Relaxed structures: Hf4SnS3Se7

A uniaxial stress strained Hf4SnS3Se7 along [1-100]. Positive strain is tensile. The atoms and the rest of the lattice relaxed, so that the only stress is the imposed one.

Hf4SnS3Se7 (P3m1), relaxed in HSE06+D3 (VASP):
{"group": "P3m1", "cell": {"a": 3.711, "c": 31.304}, "sites": [["Hf", "1a", 0, 0, 0.0005], ["Hf", "1a", 0, 0, 0.3961], ["Hf", "1a", 0, 0, 0.6002], ["Hf", "1a", 0, 0, 0.8041], ["S", "1b", "1/3", "2/3", 0.8478], ["S", "1c", "2/3", "1/3", 0.1518], ["S", "1c", "2/3", "1/3", 0.3524], ["Se", "1b", "1/3", "2/3", 0.0505], ["Se", "1b", "1/3", "2/3", 0.2483], ["Se", "1b", "1/3", "2/3", 0.4468], ["Se", "1b", "1/3", "2/3", 0.6502], ["Se", "1c", "2/3", "1/3", 0.5501], ["Se", "1c", "2/3", "1/3", 0.7534], ["Se", "1c", "2/3", "1/3", 0.9504], ["Sn", "1a", 0, 0, 0.1976]]}

Hf4SnS3Se7 (P3m1), relaxed in rev-vdW-DF2 (VASP):
{"group": "P3m1", "cell": {"a": 3.718, "c": 30.381}, "sites": [["Hf", "1a", 0, 0, 0.0002], ["Hf", "1a", 0, 0, 0.3961], ["Hf", "1a", 0, 0, 0.6003], ["Hf", "1a", 0, 0, 0.8045], ["S", "1b", "1/3", "2/3", 0.8499], ["S", "1c", "2/3", "1/3", 0.1484], ["S", "1c", "2/3", "1/3", 0.3507], ["Se", "1b", "1/3", "2/3", 0.0524], ["Se", "1b", "1/3", "2/3", 0.2511], ["Se", "1b", "1/3", "2/3", 0.4492], ["Se", "1b", "1/3", "2/3", 0.6526], ["Se", "1c", "2/3", "1/3", 0.548], ["Se", "1c", "2/3", "1/3", 0.7514], ["Se", "1c", "2/3", "1/3", 0.9479], ["Sn", "1a", 0, 0, 0.1972]]}

Hf4SnS3Se7 (P3m1), relaxed in r2SCAN+D3(BJ) (VASP):
{"group": "P3m1", "cell": {"a": 3.719, "c": 30.564}, "sites": [["Hf", "1a", 0, 0, 0.0003], ["Hf", "1a", 0, 0, 0.3958], ["Hf", "1a", 0, 0, 0.6002], ["Hf", "1a", 0, 0, 0.8045], ["S", "1b", "1/3", "2/3", 0.8491], ["S", "1c", "2/3", "1/3", 0.1502], ["S", "1c", "2/3", "1/3", 0.3511], ["Se", "1b", "1/3", "2/3", 0.0514], ["Se", "1b", "1/3", "2/3", 0.25], ["Se", "1b", "1/3", "2/3", 0.4477], ["Se", "1b", "1/3", "2/3", 0.6513], ["Se", "1c", "2/3", "1/3", 0.549], ["Se", "1c", "2/3", "1/3", 0.7526], ["Se", "1c", "2/3", "1/3", 0.9491], ["Sn", "1a", 0, 0, 0.1976]]}

Hf4SnS3Se7 (P3m1), -1.6% uniaxial strain along [1-100], relaxed in HSE06+D3 (VASP):
{"group": "Cm", "cell": {"a": 6.325, "b": 3.724, "c": 31.354, "beta": 90.33}, "sites": [["Hf", "2a", 0.0001, 0, 0.1958], ["Hf", "2a", 0.0002, 0, 0.3999], ["Hf", "2a", 0.0009, 0, 0.6041], ["Hf", "2a", 0.4998, 0.5, 0.9994], ["S", "2a", 0.1667, 0.5, 0.8484], ["S", "2a", 0.167, 0.5, 0.6481], ["S", "2a", 0.3339, 0, 0.1518], ["Se", "2a", 0.1664, 0.5, 0.0497], ["Se", "2a", 0.1668, 0.5, 0.4502], ["Se", "2a", 0.1672, 0.5, 0.2467], ["Se", "2a", 0.3315, 0, 0.7514], ["Se", "2a", 0.3333, 0, 0.9492], ["Se", "2a", 0.3337, 0, 0.3497], ["Se", "2a", 0.3338, 0, 0.5532], ["Sn", "2a", 0.4988, 0.5, 0.8024]]}

Hf4SnS3Se7 (P3m1), -1.6% uniaxial strain along [1-100], relaxed in r2SCAN+D3(BJ) (VASP):
{"group": "Cm", "cell": {"a": 6.338, "b": 3.732, "c": 30.655, "beta": 90.33}, "sites": [["Hf", "2a", 0, 0, 0.6041], ["Hf", "2a", 0.0001, 0, 0.3998], ["Hf", "2a", 0.0004, 0, 0.9998], ["Hf", "2a", 0.5, 0.5, 0.1955], ["S", "2a", 0.1662, 0.5, 0.649], ["S", "2a", 0.1672, 0.5, 0.8499], ["S", "2a", 0.3338, 0, 0.1507], ["Se", "2a", 0.1665, 0.5, 0.4512], ["Se", "2a", 0.1668, 0.5, 0.0512], ["Se", "2a", 0.167, 0.5, 0.2476], ["Se", "2a", 0.3323, 0, 0.7499], ["Se", "2a", 0.333, 0, 0.5521], ["Se", "2a", 0.3335, 0, 0.3485], ["Se", "2a", 0.3338, 0, 0.9485], ["Sn", "2a", 0.4994, 0.5, 0.8024]]}

Hf4SnS3Se7 (P3m1), -0.8% uniaxial strain along [1-100], relaxed in HSE06+D3 (VASP):
{"group": "Cm", "cell": {"a": 6.377, "b": 3.717, "c": 31.341, "beta": 90.13}, "sites": [["Hf", "2a", 0.0002, 0, 0.604], ["Hf", "2a", 0.0002, 0, 0.3999], ["Hf", "2a", 0.0002, 0, 0.1959], ["Hf", "2a", 0.5, 0.5, 0.9995], ["S", "2a", 0.1665, 0.5, 0.6478], ["S", "2a", 0.1666, 0.5, 0.8483], ["S", "2a", 0.3339, 0, 0.1522], ["Se", "2a", 0.1664, 0.5, 0.0496], ["Se", "2a", 0.1666, 0.5, 0.45], ["Se", "2a", 0.1669, 0.5, 0.2467], ["Se", "2a", 0.3325, 0, 0.7515], ["Se", "2a", 0.3335, 0, 0.5532], ["Se", "2a", 0.3335, 0, 0.9493], ["Se", "2a", 0.3337, 0, 0.3497], ["Sn", "2a", 0.4994, 0.5, 0.8023]]}

Hf4SnS3Se7 (P3m1), -0.8% uniaxial strain along [1-100], relaxed in rev-vdW-DF2 (VASP):
{"group": "Cm", "cell": {"a": 6.388, "b": 3.724, "c": 30.426, "beta": 90.15}, "sites": [["Hf", "2a", 0.0001, 0, 0.6038], ["Hf", "2a", 0.0002, 0, 0.9999], ["Hf", "2a", 0.4998, 0.5, 0.1955], ["Hf", "2a", 0.5, 0.5, 0.3997], ["S", "2a", 0.1663, 0.5, 0.6494], ["S", "2a", 0.1669, 0.5, 0.8516], ["S", "2a", 0.3335, 0, 0.15], ["Se", "2a", 0.1665, 0.5, 0.4521], ["Se", "2a", 0.1666, 0.5, 0.2487], ["Se", "2a", 0.1666, 0.5, 0.0523], ["Se", "2a", 0.3332, 0, 0.7488], ["Se", "2a", 0.3333, 0, 0.5507], ["Se", "2a", 0.3335, 0, 0.3473], ["Se", "2a", 0.3337, 0, 0.9475], ["Sn", "2a", 0.4999, 0.5, 0.8027]]}

Hf4SnS3Se7 (P3m1), -0.8% uniaxial strain along [1-100], relaxed in r2SCAN+D3(BJ) (VASP):
{"group": "Cm", "cell": {"a": 6.389, "b": 3.725, "c": 30.61, "beta": 90.15}, "sites": [["Hf", "2a", 0, 0, 0.1955], ["Hf", "2a", 0, 0, 0.3998], ["Hf", "2a", 0.0001, 0, 0.9997], ["Hf", "2a", 0.5, 0.5, 0.6041], ["S", "2a", 0.1664, 0.5, 0.6489], ["S", "2a", 0.1669, 0.5, 0.8499], ["S", "2a", 0.3337, 0, 0.1508], ["Se", "2a", 0.1665, 0.5, 0.4511], ["Se", "2a", 0.1666, 0.5, 0.051], ["Se", "2a", 0.1668, 0.5, 0.2475], ["Se", "2a", 0.3329, 0, 0.7499], ["Se", "2a", 0.3332, 0, 0.5522], ["Se", "2a", 0.3335, 0, 0.3486], ["Se", "2a", 0.3336, 0, 0.9485], ["Sn", "2a", 0.4997, 0.5, 0.8024]]}

Hf4SnS3Se7 (P3m1), +0.8% uniaxial strain along [1-100], relaxed in HSE06+D3 (VASP):
{"group": "Cm", "cell": {"a": 6.48, "b": 3.705, "c": 31.257, "beta": 90.11}, "sites": [["Hf", "2a", 0.0005, 0, 0.9994], ["Hf", "2a", 0.4998, 0.5, 0.3999], ["Hf", "2a", 0.4998, 0.5, 0.1958], ["Hf", "2a", 0.4999, 0.5, 0.604], ["S", "2a", 0.1668, 0.5, 0.1523], ["S", "2a", 0.3329, 0, 0.6476], ["S", "2a", 0.3337, 0, 0.8482], ["Se", "2a", 0.1663, 0.5, 0.7517], ["Se", "2a", 0.1666, 0.5, 0.5534], ["Se", "2a", 0.1667, 0.5, 0.35], ["Se", "2a", 0.1674, 0.5, 0.9495], ["Se", "2a", 0.3328, 0, 0.4499], ["Se", "2a", 0.3331, 0, 0.2465], ["Se", "2a", 0.3336, 0, 0.0494], ["Sn", "2a", 0.4998, 0.5, 0.8024]]}

Hf4SnS3Se7 (P3m1), +0.8% uniaxial strain along [1-100], relaxed in rev-vdW-DF2 (VASP):
{"group": "Cm", "cell": {"a": 6.491, "b": 3.712, "c": 30.331, "beta": 90.13}, "sites": [["Hf", "2a", 0.0001, 0, 0.6039], ["Hf", "2a", 0.0002, 0, 0.9998], ["Hf", "2a", 0.4998, 0.5, 0.1954], ["Hf", "2a", 0.5, 0.5, 0.3997], ["S", "2a", 0.1669, 0.5, 0.1502], ["S", "2a", 0.333, 0, 0.6492], ["S", "2a", 0.3336, 0, 0.8515], ["Se", "2a", 0.1666, 0.5, 0.7489], ["Se", "2a", 0.1667, 0.5, 0.5509], ["Se", "2a", 0.1669, 0.5, 0.3475], ["Se", "2a", 0.1671, 0.5, 0.9476], ["Se", "2a", 0.3331, 0, 0.4519], ["Se", "2a", 0.3332, 0, 0.2485], ["Se", "2a", 0.3332, 0, 0.052], ["Sn", "2a", 0.4999, 0.5, 0.8028]]}

Hf4SnS3Se7 (P3m1), +0.8% uniaxial strain along [1-100], relaxed in r2SCAN+D3(BJ) (VASP):
{"group": "Cm", "cell": {"a": 6.492, "b": 3.713, "c": 30.515, "beta": 90.13}, "sites": [["Hf", "2a", 0.0004, 0, 0.9997], ["Hf", "2a", 0.4999, 0.5, 0.6042], ["Hf", "2a", 0.4999, 0.5, 0.3998], ["Hf", "2a", 0.4999, 0.5, 0.1955], ["S", "2a", 0.1668, 0.5, 0.151], ["S", "2a", 0.3329, 0, 0.6488], ["S", "2a", 0.3337, 0, 0.8498], ["Se", "2a", 0.1663, 0.5, 0.7501], ["Se", "2a", 0.1665, 0.5, 0.5524], ["Se", "2a", 0.1667, 0.5, 0.3487], ["Se", "2a", 0.1673, 0.5, 0.9486], ["Se", "2a", 0.333, 0, 0.451], ["Se", "2a", 0.3332, 0, 0.2473], ["Se", "2a", 0.3336, 0, 0.0508], ["Sn", "2a", 0.4998, 0.5, 0.8024]]}

Hf4SnS3Se7 (P3m1), +1.6% uniaxial strain along [1-100], relaxed in HSE06+D3 (VASP):
{"group": "Cm", "cell": {"a": 6.531, "b": 3.7, "c": 31.22, "beta": 90.2}, "sites": [["Hf", "2a", 0.0005, 0, 0.3998], ["Hf", "2a", 0.0006, 0, 0.604], ["Hf", "2a", 0.4997, 0.5, 0.9995], ["Hf", "2a", 0.4998, 0.5, 0.1957], ["S", "2a", 0.1672, 0.5, 0.1524], ["S", "2a", 0.333, 0, 0.6475], ["S", "2a", 0.3339, 0, 0.8482], ["Se", "2a", 0.1657, 0.5, 0.7519], ["Se", "2a", 0.1669, 0.5, 0.9496], ["Se", "2a", 0.1671, 0.5, 0.5535], ["Se", "2a", 0.1674, 0.5, 0.35], ["Se", "2a", 0.3326, 0, 0.0494], ["Se", "2a", 0.333, 0, 0.4497], ["Se", "2a", 0.3332, 0, 0.2463], ["Sn", "2a", 0.4994, 0.5, 0.8025]]}

Hf4SnS3Se7 (P3m1), +1.6% uniaxial strain along [1-100], relaxed in rev-vdW-DF2 (VASP):
{"group": "Cm", "cell": {"a": 6.543, "b": 3.707, "c": 30.278, "beta": 90.27}, "sites": [["Hf", "2a", 0, 0, 0.604], ["Hf", "2a", 0.0004, 0, 0.9997], ["Hf", "2a", 0.4996, 0.5, 0.1954], ["Hf", "2a", 0.4999, 0.5, 0.3997], ["S", "2a", 0.167, 0.5, 0.1503], ["S", "2a", 0.3326, 0, 0.6492], ["S", "2a", 0.3339, 0, 0.8515], ["Se", "2a", 0.1663, 0.5, 0.749], ["Se", "2a", 0.1664, 0.5, 0.5511], ["Se", "2a", 0.167, 0.5, 0.3476], ["Se", "2a", 0.1674, 0.5, 0.9476], ["Se", "2a", 0.3329, 0, 0.4519], ["Se", "2a", 0.3332, 0, 0.2484], ["Se", "2a", 0.3333, 0, 0.0518], ["Sn", "2a", 0.4997, 0.5, 0.8028]]}

Hf4SnS3Se7 (P3m1), +1.6% uniaxial strain along [1-100], relaxed in r2SCAN+D3(BJ) (VASP):
{"group": "Cm", "cell": {"a": 6.544, "b": 3.708, "c": 30.465, "beta": 90.24}, "sites": [["Hf", "2a", 0.0001, 0, 0.3998], ["Hf", "2a", 0.0003, 0, 0.9997], ["Hf", "2a", 0.4999, 0.5, 0.1954], ["Hf", "2a", 0.5, 0.5, 0.6042], ["S", "2a", 0.1672, 0.5, 0.1511], ["S", "2a", 0.3327, 0, 0.6487], ["S", "2a", 0.3339, 0, 0.8497], ["Se", "2a", 0.1658, 0.5, 0.7501], ["Se", "2a", 0.1666, 0.5, 0.5525], ["Se", "2a", 0.1672, 0.5, 0.3488], ["Se", "2a", 0.1674, 0.5, 0.9487], ["Se", "2a", 0.3331, 0, 0.4509], ["Se", "2a", 0.3333, 0, 0.0507], ["Se", "2a", 0.3333, 0, 0.2472], ["Sn", "2a", 0.4994, 0.5, 0.8024]]}

Hf4SnS3Se7 (P3m1), +1.6% uniaxial strain along [1-100], other dimensions held, relaxed in HSE06+D3 (VASP):
{"group": "Cm", "cell": {"a": 6.531, "b": 3.711, "c": 31.295, "beta": 90.0}, "sites": [["Hf", "2a", 0.001, 0, 0.3996], ["Hf", "2a", 0.0025, 0, 0.604], ["Hf", "2a", 0.4978, 0.5, 0.9996], ["Hf", "2a", 0.4994, 0.5, 0.1956], ["S", "2a", 0.1673, 0.5, 0.1524], ["S", "2a", 0.333, 0, 0.8482], ["S", "2a", 0.3348, 0, 0.6473], ["Se", "2a", 0.1654, 0.5, 0.9499], ["Se", "2a", 0.1663, 0.5, 0.7523], ["Se", "2a", 0.1685, 0.5, 0.35], ["Se", "2a", 0.1701, 0.5, 0.5537], ["Se", "2a", 0.3298, 0, 0.0493], ["Se", "2a", 0.332, 0, 0.246], ["Se", "2a", 0.3329, 0, 0.4493], ["Sn", "2a", 0.4992, 0.5, 0.8027]]}

Hf4SnS3Se7 (P3m1), +1.6% uniaxial strain along [1-100], other dimensions held, relaxed in rev-vdW-DF2 (VASP):
{"group": "Cm", "cell": {"a": 6.543, "b": 3.718, "c": 30.38, "beta": 90.0}, "sites": [["Hf", "2a", 0.0003, 0, 0.9997], ["Hf", "2a", 0.4997, 0.5, 0.6039], ["Hf", "2a", 0.4999, 0.5, 0.1954], ["Hf", "2a", 0.4999, 0.5, 0.3997], ["S", "2a", 0.168, 0.5, 0.1505], ["S", "2a", 0.3316, 0, 0.6489], ["S", "2a", 0.3334, 0, 0.8514], ["Se", "2a", 0.167, 0.5, 0.5513], ["Se", "2a", 0.1673, 0.5, 0.7493], ["Se", "2a", 0.1678, 0.5, 0.3478], ["Se", "2a", 0.1681, 0.5, 0.9479], ["Se", "2a", 0.3321, 0, 0.4516], ["Se", "2a", 0.3324, 0, 0.0516], ["Se", "2a", 0.3326, 0, 0.2481], ["Sn", "2a", 0.5, 0.5, 0.8029]]}

Hf4SnS3Se7 (P3m1), +1.6% uniaxial strain along [1-100], other dimensions held, relaxed in r2SCAN+D3(BJ) (VASP):
{"group": "Cm", "cell": {"a": 6.544, "b": 3.719, "c": 30.565, "beta": 90.0}, "sites": [["Hf", "2a", 0.0003, 0, 0.3997], ["Hf", "2a", 0.0008, 0, 0.6042], ["Hf", "2a", 0.4994, 0.5, 0.9997], ["Hf", "2a", 0.4996, 0.5, 0.1954], ["S", "2a", 0.1674, 0.5, 0.1513], ["S", "2a", 0.333, 0, 0.6484], ["S", "2a", 0.3331, 0, 0.8497], ["Se", "2a", 0.1667, 0.5, 0.7504], ["Se", "2a", 0.1673, 0.5, 0.949], ["Se", "2a", 0.1681, 0.5, 0.349], ["Se", "2a", 0.1683, 0.5, 0.5526], ["Se", "2a", 0.3317, 0, 0.0506], ["Se", "2a", 0.3321, 0, 0.247], ["Se", "2a", 0.3326, 0, 0.4506], ["Sn", "2a", 0.4995, 0.5, 0.8025]]}
